Computed properties of TaNbW2Se8 (Pm)

TaNbW2Se8 was modelled from TaNbW2O8 (Pm; itself made from NbO2 by substitution) by replacing O by Se.

How was it computed?
The geometry is from r2SCAN (our DFT code, 500 eV cutoff) under symmetry constraints. Values from PBEsol (VASP) and the machine-learned potential PET-OMAD-S follow a separate relaxation.

Computing times, on virtual CPUs of a shared Intel Xeon (Granite Rapids) server
Method | k-points | One run
r2SCAN (our DFT code) | 6×10×3 | 3.3 min on 4 CPUs
r2SCAN (VASP) | 6×10×3 | not given
PBEsol (VASP) | 6×10×3 | not given
r2SCAN (our DFT code, second run) | 6×10×3 | 2.6 min on 2 CPUs
PET-OMAD-S | n/a | under 1 s on 1 CPU
One run is the wall time to compute the 12-atom cell from scratch, at fixed geometry with those k-points, plus any analysis of its bands, orbitals and charges, which differs between methods.

A machine-learned potential finds that this structure, once disturbed, distorts and gains at least 22 meV per atom. The density of states is a broadened average over interpolated bands, and can be 20% or more from the value at the Fermi level itself.

What does the calculation predict?
Method | Formation energy (eV/atom) | Volume per atom (Å³) | Bulk modulus (GPa) | Density of states within 0.4 eV of E_F (states/eV per atom)
r2SCAN | −0.472 | 21.06 | n/a | 0.55
PBEsol | −0.426 | 20.14 | n/a | 0.57
PET-OMAD-S | n/a | 19.84 | 87 | n/a

It has no band gap in r2SCAN.

What is known of its stability?
At 0 K, PET-OMAD-S finds it unstable, with imaginary vibration in a supercell of 24 atoms (down to 80i cm⁻¹).

Where are the atoms?
The crystal is monoclinic (Pm). Its primitive cell in extended XYZ format, in Å:
12
Lattice="0.002 0 -5.7616 0 -3.3999 0 -12.9015 0 0.0041" pbc="T T T"
Se -4.342 0 -4.484
Se -0.988 -1.7 -4.216
Se -2.209 0 -1.315
Se -5.543 -1.7 -1.59
Se -10.589 0 -4.468
Se -7.452 -1.7 -4.114
Se -8.679 0 -1.236
Se -11.798 -1.7 -1.587
Nb -3.281 -1.7 -2.882
Ta -12.856 0 -0.01
W -9.611 -1.7 -2.884
W -6.5 0 -5.757